Ag2In2SnSb (P-4m2)

This crystal was derived from Au2In2SnSb (P-4m2; itself made from AuIn2 by substitution) by replacing Au by Ag.

The geometry is from PBEsol (VASP, 500 eV cutoff) under symmetry constraints. Values from the machine-learned potential MACE-MPA-0 follow a separate relaxation.

Computing times, on virtual CPUs of a shared server
Method | k-points | One run
PBEsol (VASP) | 8×8×6 | not given
SCAN (GPAW) | 8×8×6 | 6.9 min on 8 CPUs
MACE-MPA-0 | n/a | under 1 s on 1 CPU
One run is the wall time to compute the 6-atom cell from scratch, at fixed geometry with those k-points, plus any analysis of its bands, orbitals and charges, which differs between methods.

The density of states is a broadened average over interpolated bands, and can be 20% or more from the value at the Fermi level itself.

The crystal is tetragonal (P-4m2). Its primitive cell in JSON:
{"lattice_angstrom": [[4.7069, 0.0, 0.0], [0.0, 4.7069, 0.0], [0.0, 0.0, 6.6183]], "species": ["In", "In", "Sn", "Sb", "Ag", "Ag"], "fractional": [[0.5, 0.5, 0.5], [0.0, 0.0, 0.5], [0.5, 0.5, 0.0], [0.0, 0.0, 0.0], [0.5, 0.0, 0.7462], [0.0, 0.5, 0.2538]]}

At 0 K, MACE-MPA-0 finds it unstable against strain.

Property | Method and value
Formation energy (eV/atom) | PBEsol gives 0.000, MACE-MPA-0 gives 0.001
Volume per atom (Å³) | PBEsol gives 24.44, MACE-MPA-0 gives 26.24
Density of states at E_F (states/eV per atom) | PBEsol gives 0.37

It has no band gap in PBEsol.